Relaxed structures: Sn3HfS3Se5

Biaxial strain was applied to Sn3HfS3Se5 in the (0001) plane. Positive strain is tensile. The atoms and the rest of the lattice relaxed, so that the only stress is the imposed one.

Sn3HfS3Se5 (P3m1), relaxed in LDA (GPAW):
{"group": "P3m1", "cell": {"a": 3.706, "c": 23.433}, "sites": [["Hf", "1a", 0, 0, 0.2487], ["S", "1b", "1/3", "2/3", 0.5682], ["S", "1c", "2/3", "1/3", 0.1912], ["S", "1c", "2/3", "1/3", 0.68], ["Se", "1b", "1/3", "2/3", 0.0681], ["Se", "1b", "1/3", "2/3", 0.316], ["Se", "1b", "1/3", "2/3", 0.8099], ["Se", "1c", "2/3", "1/3", 0.4385], ["Se", "1c", "2/3", "1/3", 0.9314], ["Sn", "1a", 0, 0, 0.5065], ["Sn", "1a", 0, 0, 0.7417], ["Sn", "1a", 0, 0, 0.9998]]}

Sn3HfS3Se5 (P3m1), -2% biaxial strain in the (0001) plane, relaxed in r2SCAN+rVV10 (VASP):
{"group": "P3m1", "cell": {"a": 3.677, "c": 24.852}, "sites": [["Hf", "1a", 0, 0, 0.2479], ["S", "1b", "1/3", "2/3", 0.5633], ["S", "1c", "2/3", "1/3", 0.192], ["S", "1c", "2/3", "1/3", 0.6841], ["Se", "1b", "1/3", "2/3", 0.0672], ["Se", "1b", "1/3", "2/3", 0.3126], ["Se", "1b", "1/3", "2/3", 0.8083], ["Se", "1c", "2/3", "1/3", 0.4391], ["Se", "1c", "2/3", "1/3", 0.9363], ["Sn", "1a", 0, 0, 0.0018], ["Sn", "1a", 0, 0, 0.5043], ["Sn", "1a", 0, 0, 0.743]]}

Sn3HfS3Se5 (P3m1), -2% biaxial strain in the (0001) plane, relaxed in rev-vdW-DF2 (VASP):
{"group": "P3m1", "cell": {"a": 3.695, "c": 24.561}, "sites": [["Hf", "1a", 0, 0, 0.2482], ["S", "1b", "1/3", "2/3", 0.5654], ["S", "1c", "2/3", "1/3", 0.1916], ["S", "1c", "2/3", "1/3", 0.6821], ["Se", "1b", "1/3", "2/3", 0.0685], ["Se", "1b", "1/3", "2/3", 0.3142], ["Se", "1b", "1/3", "2/3", 0.8097], ["Se", "1c", "2/3", "1/3", 0.4377], ["Se", "1c", "2/3", "1/3", 0.934], ["Sn", "1a", 0, 0, 0.0013], ["Sn", "1a", 0, 0, 0.5048], ["Sn", "1a", 0, 0, 0.7426]]}

Sn3HfS3Se5 (P3m1), -1% biaxial strain in the (0001) plane, relaxed in r2SCAN+rVV10 (VASP):
{"group": "P3m1", "cell": {"a": 3.714, "c": 24.688}, "sites": [["Hf", "1a", 0, 0, 0.248], ["S", "1b", "1/3", "2/3", 0.5636], ["S", "1c", "2/3", "1/3", 0.1925], ["S", "1c", "2/3", "1/3", 0.6839], ["Se", "1b", "1/3", "2/3", 0.0669], ["Se", "1b", "1/3", "2/3", 0.3125], ["Se", "1b", "1/3", "2/3", 0.8079], ["Se", "1c", "2/3", "1/3", 0.4395], ["Se", "1c", "2/3", "1/3", 0.9361], ["Sn", "1a", 0, 0, 0.0015], ["Sn", "1a", 0, 0, 0.5047], ["Sn", "1a", 0, 0, 0.7427]]}

Sn3HfS3Se5 (P3m1), -1% biaxial strain in the (0001) plane, relaxed in rev-vdW-DF2 (VASP):
{"group": "P3m1", "cell": {"a": 3.732, "c": 24.376}, "sites": [["Hf", "1a", 0, 0, 0.2483], ["S", "1b", "1/3", "2/3", 0.5658], ["S", "1c", "2/3", "1/3", 0.192], ["S", "1c", "2/3", "1/3", 0.6818], ["Se", "1b", "1/3", "2/3", 0.0681], ["Se", "1b", "1/3", "2/3", 0.3142], ["Se", "1b", "1/3", "2/3", 0.8095], ["Se", "1c", "2/3", "1/3", 0.4383], ["Se", "1c", "2/3", "1/3", 0.9335], ["Sn", "1a", 0, 0, 0.0008], ["Sn", "1a", 0, 0, 0.5053], ["Sn", "1a", 0, 0, 0.7424]]}

Sn3HfS3Se5 (P3m1), +1% biaxial strain in the (0001) plane, relaxed in r2SCAN+rVV10 (VASP):
{"group": "P3m1", "cell": {"a": 3.789, "c": 24.315}, "sites": [["Hf", "1a", 0, 0, 0.2482], ["S", "1b", "1/3", "2/3", 0.5643], ["S", "1c", "2/3", "1/3", 0.1934], ["S", "1c", "2/3", "1/3", 0.6835], ["Se", "1b", "1/3", "2/3", 0.0663], ["Se", "1b", "1/3", "2/3", 0.3124], ["Se", "1b", "1/3", "2/3", 0.8073], ["Se", "1c", "2/3", "1/3", 0.4404], ["Se", "1c", "2/3", "1/3", 0.9355], ["Sn", "1a", 0, 0, 0.0009], ["Sn", "1a", 0, 0, 0.5056], ["Sn", "1a", 0, 0, 0.7422]]}

Sn3HfS3Se5 (P3m1), +1% biaxial strain in the (0001) plane, relaxed in rev-vdW-DF2 (VASP):
{"group": "P3m1", "cell": {"a": 3.808, "c": 23.966}, "sites": [["Hf", "1a", 0, 0, 0.2483], ["S", "1b", "1/3", "2/3", 0.5672], ["S", "1c", "2/3", "1/3", 0.1927], ["S", "1c", "2/3", "1/3", 0.6813], ["Se", "1b", "1/3", "2/3", 0.0672], ["Se", "1b", "1/3", "2/3", 0.3141], ["Se", "1b", "1/3", "2/3", 0.8091], ["Se", "1c", "2/3", "1/3", 0.4395], ["Se", "1c", "2/3", "1/3", 0.9323], ["Sn", "1a", 0, 0, 0.5066], ["Sn", "1a", 0, 0, 0.7419], ["Sn", "1a", 0, 0, 0.9998]]}

Sn3HfS3Se5 (P3m1), +2% biaxial strain in the (0001) plane, relaxed in r2SCAN+rVV10 (VASP):
{"group": "P3m1", "cell": {"a": 3.827, "c": 24.123}, "sites": [["Hf", "1a", 0, 0, 0.2483], ["S", "1b", "1/3", "2/3", 0.5647], ["S", "1c", "2/3", "1/3", 0.1938], ["S", "1c", "2/3", "1/3", 0.6834], ["Se", "1b", "1/3", "2/3", 0.0659], ["Se", "1b", "1/3", "2/3", 0.3124], ["Se", "1b", "1/3", "2/3", 0.8071], ["Se", "1c", "2/3", "1/3", 0.4409], ["Se", "1c", "2/3", "1/3", 0.9351], ["Sn", "1a", 0, 0, 0.0005], ["Sn", "1a", 0, 0, 0.506], ["Sn", "1a", 0, 0, 0.742]]}

Sn3HfS3Se5 (P3m1), +2% biaxial strain in the (0001) plane, relaxed in rev-vdW-DF2 (VASP):
{"group": "P3m1", "cell": {"a": 3.846, "c": 23.734}, "sites": [["Hf", "1a", 0, 0, 0.2484], ["S", "1b", "1/3", "2/3", 0.5681], ["S", "1c", "2/3", "1/3", 0.1931], ["S", "1c", "2/3", "1/3", 0.681], ["Se", "1b", "1/3", "2/3", 0.0666], ["Se", "1b", "1/3", "2/3", 0.3142], ["Se", "1b", "1/3", "2/3", 0.8089], ["Se", "1c", "2/3", "1/3", 0.4402], ["Se", "1c", "2/3", "1/3", 0.9314], ["Sn", "1a", 0, 0, 0.5075], ["Sn", "1a", 0, 0, 0.7415], ["Sn", "1a", 0, 0, 0.9991]]}

Sn3HfS3Se5 (P3m1), +2% biaxial strain in the (0001) plane, relaxed in LDA (GPAW):
{"group": "P3m1", "cell": {"a": 3.78, "c": 22.948}, "sites": [["Hf", "1a", 0, 0, 0.2491], ["S", "1b", "1/3", "2/3", 0.5705], ["S", "1c", "2/3", "1/3", 0.1923], ["S", "1c", "2/3", "1/3", 0.6789], ["Se", "1b", "1/3", "2/3", 0.0667], ["Se", "1b", "1/3", "2/3", 0.3165], ["Se", "1b", "1/3", "2/3", 0.8092], ["Se", "1c", "2/3", "1/3", 0.4402], ["Se", "1c", "2/3", "1/3", 0.9292], ["Sn", "1a", 0, 0, 0.5086], ["Sn", "1a", 0, 0, 0.7407], ["Sn", "1a", 0, 0, 0.9981]]}

Sn3HfS3Se5 (P3m1), +2% biaxial strain in the (0001) plane, other dimensions held, relaxed in r2SCAN+rVV10 (VASP):
{"group": "P3m1", "cell": {"a": 3.827, "c": 24.512}, "sites": [["Hf", "1a", 0, 0, 0.2482], ["S", "1b", "1/3", "2/3", 0.5634], ["S", "1c", "2/3", "1/3", 0.1944], ["S", "1c", "2/3", "1/3", 0.6844], ["Se", "1b", "1/3", "2/3", 0.0654], ["Se", "1b", "1/3", "2/3", 0.3113], ["Se", "1b", "1/3", "2/3", 0.8064], ["Se", "1c", "2/3", "1/3", 0.4414], ["Se", "1c", "2/3", "1/3", 0.9364], ["Sn", "1a", 0, 0, 0.0009], ["Sn", "1a", 0, 0, 0.5056], ["Sn", "1a", 0, 0, 0.7422]]}

Sn3HfS3Se5 (P3m1), +2% biaxial strain in the (0001) plane, other dimensions held, relaxed in rev-vdW-DF2 (VASP):
{"group": "P3m1", "cell": {"a": 3.846, "c": 24.178}, "sites": [["Hf", "1a", 0, 0, 0.2484], ["S", "1b", "1/3", "2/3", 0.5668], ["S", "1c", "2/3", "1/3", 0.194], ["S", "1c", "2/3", "1/3", 0.6821], ["Se", "1b", "1/3", "2/3", 0.0658], ["Se", "1b", "1/3", "2/3", 0.313], ["Se", "1b", "1/3", "2/3", 0.8079], ["Se", "1c", "2/3", "1/3", 0.441], ["Se", "1c", "2/3", "1/3", 0.9328], ["Sn", "1a", 0, 0, 0.5072], ["Sn", "1a", 0, 0, 0.7417], ["Sn", "1a", 0, 0, 0.9993]]}
